Computed properties of AlGa3SbAs3 (R3m)

This crystal was modelled from InSb (F-43m) by replacing 75% of the Sb by As in an ordered pattern, then replacing In by Al, then replacing 75% of the Al by Ga in an ordered pattern.

Structure relaxed by PBE in the program GPAW. Also run on that structure: r2SCAN (VASP) and optB88-vdW (VASP). Relaxed separately: the machine-learned potential MACE-MPA-0+D3(BJ).

Computing times, on virtual CPUs of a shared server
Method | k-points | One run
PBE (GPAW) | 5×5×5 | 50 s on 2 CPUs
optB88-vdW (VASP) | 5×5×5 | not given
r2SCAN (VASP) | 5×5×5 | not given
MACE-MPA-0+D3(BJ) | n/a | under 1 s on 1 CPU
One run is the wall time to compute the 8-atom cell from scratch, at fixed geometry with those k-points, plus any analysis of its bands, orbitals and charges, which differs between methods.

data_AlGa3SbAs3
_symmetry_space_group_name_H-M 'R3m'
_symmetry_Int_Tables_number 160
_cell_length_a 8.306
_cell_length_b 8.306
_cell_length_c 10.182
_cell_angle_alpha 90
_cell_angle_beta 90
_cell_angle_gamma 120
loop_
_atom_site_label
_atom_site_fract_x
_atom_site_fract_y
_atom_site_fract_z
Ga1 0.162 0.324 0.3301
Al1 0 0 0.0103
As1 0.1663 0.3327 0.0825
Sb1 0 0 0.7517

Al has 3 As at 2.50 and 1 Sb at 2.63 Å; Ga has 3 As at 2.52 and 1 Sb at 2.62 Å.

Property | Method and value
Band gap (eV) | PBE gives 0.15, r2SCAN gives 0.50, optB88-vdW gives 0.04
Formation energy (eV/atom) | PBE gives −0.305, MACE-MPA-0+D3(BJ) gives −0.266
Volume per atom (Å³) | PBE gives 25.35, MACE-MPA-0+D3(BJ) gives 24.16
Bulk modulus (GPa) | MACE-MPA-0+D3(BJ) gives 67

The PBE gap is so narrow that the bands may be crossed or inverted.

At 0 K, MACE-MPA-0+D3(BJ) finds no imaginary vibration in a supercell of 64 atoms.